Computed properties of TiW2HfSi4 (Pmm2)

This crystal was built from TiW2NbSi4 (Pmm2; itself made from TiSi by substitution) by replacing Nb by Hf.

Structure relaxed by LDA in the program GPAW. Relaxed separately: the machine-learned potential SevenNet-l3i5.

Computing times, on virtual CPUs of a shared server
Method | k-points | One run
LDA (GPAW) | 13×5×7 | 1.9 min on 4 CPUs
SevenNet-l3i5 | n/a | under 1 s on 1 CPU
One run is the wall time to compute the 8-atom cell from scratch, at fixed geometry with those k-points, plus any analysis of its bands, orbitals and charges, which differs between methods.

The density of states is a broadened average over interpolated bands, and can be 20% or more from the value at the Fermi level itself.

Formation energy (eV/atom): LDA gives −0.310, SevenNet-l3i5 gives −0.308
Volume per atom (Å³): LDA gives 14.96, SevenNet-l3i5 gives 15.74
Bulk modulus (GPa): SevenNet-l3i5 gives 141
Density of states at E_F (states/eV per atom): LDA gives 0.40

It has no band gap in LDA, and the states at the Fermi level are mainly W d and Ti d.

At 0 K, SevenNet-l3i5 finds it unstable, with imaginary vibration in a supercell of 64 atoms (down to 46i cm⁻¹).

data_TiW2HfSi4
_symmetry_space_group_name_H-M 'Pmm2'
_symmetry_Int_Tables_number 25
_cell_length_a 2.964
_cell_length_b 7.909
_cell_length_c 5.107
_cell_angle_alpha 90
_cell_angle_beta 90
_cell_angle_gamma 90
loop_
_atom_site_label
_atom_site_fract_x
_atom_site_fract_y
_atom_site_fract_z
Si1 0 0.2592 0.6255
Si2 0.5 0.2637 0.1414
Ti1 0.5 0 0.4683
Hf1 0 0 0.9682
W1 0 0.5 0.9662
W2 0.5 0.5 0.4696